Relaxed structures: RuFeCoGa

The Co and Ru atoms of RuFeCoGa were arranged in different patterns on the sites that they share. All patterns used one cell of 16 atoms with 8 of these sites, and the atoms and the lattice relaxed.

RuFeCoGa (F-43m), spin-polarized, relaxed in PBEsol (our DFT code):
{"group": "F-43m", "cell": {"a": 5.798}, "sites": [["Co", "4c", 0.25, 0.25, 0.25], ["Fe", "4a", 0, 0, 0], ["Ga", "4b", 0, 0, 0.5], ["Ru", "4d", 0.25, 0.25, 0.75]]}

RuFeCoGa (P42/mmc), spin-polarized, relaxed in PBEsol (our DFT code):
{"group": "P4_2/mmc", "cell": {"a": 4.085, "c": 5.852}, "sites": [["Co", "2f", 0.5, 0.5, 0.25], ["Fe", "2c", 0, 0.5, 0], ["Ga", "2d", 0, 0.5, 0.5], ["Ru", "2e", 0, 0, 0.25]]}

RuFeCoGa (P42/mmc), spin-polarized, relaxed in r2SCAN (VASP):
{"group": "P4_2/mmc", "cell": {"a": 4.1, "c": 5.956}, "sites": [["Co", "2f", 0.5, 0.5, 0.25], ["Fe", "2c", 0, 0.5, 0], ["Ga", "2d", 0, 0.5, 0.5], ["Ru", "2e", 0, 0, 0.25]]}

RuFeCoGa (P-42m), spin-polarized, relaxed in r2SCAN (VASP):
{"group": "P-42m", "cell": {"a": 5.863, "c": 5.805}, "sites": [["Co", "1a", 0, 0, 0], ["Co", "1b", 0.5, 0.5, 0.5], ["Co", "2f", 0, 0.5, 0.5], ["Fe", "4n", 0.2512, 0.2512, 0.7423], ["Ga", "4n", 0.251, 0.251, 0.2557], ["Ru", "1c", 0, 0, 0.5], ["Ru", "1d", 0.5, 0.5, 0], ["Ru", "2e", 0, 0.5, 0]]}

RuFeCoGa (P4/nmm), spin-polarized, relaxed in PBEsol (our DFT code):
{"group": "P4/nmm", "origin": 2, "cell": {"a": 4.092, "c": 5.78}, "sites": [["Co", "2b", 0.25, 0.75, 0.5], ["Fe", "2c", 0.25, 0.25, 0.2634], ["Ga", "2c", 0.25, 0.25, 0.7346], ["Ru", "2a", 0.25, 0.75, 0]]}

RuFeCoGa (P4/nmm), spin-polarized, relaxed in r2SCAN (VASP):
{"group": "P4/nmm", "origin": 2, "cell": {"a": 4.118, "c": 5.835}, "sites": [["Co", "2b", 0.25, 0.75, 0.5], ["Fe", "2c", 0.25, 0.25, 0.2652], ["Ga", "2c", 0.25, 0.25, 0.7375], ["Ru", "2a", 0.25, 0.75, 0]]}
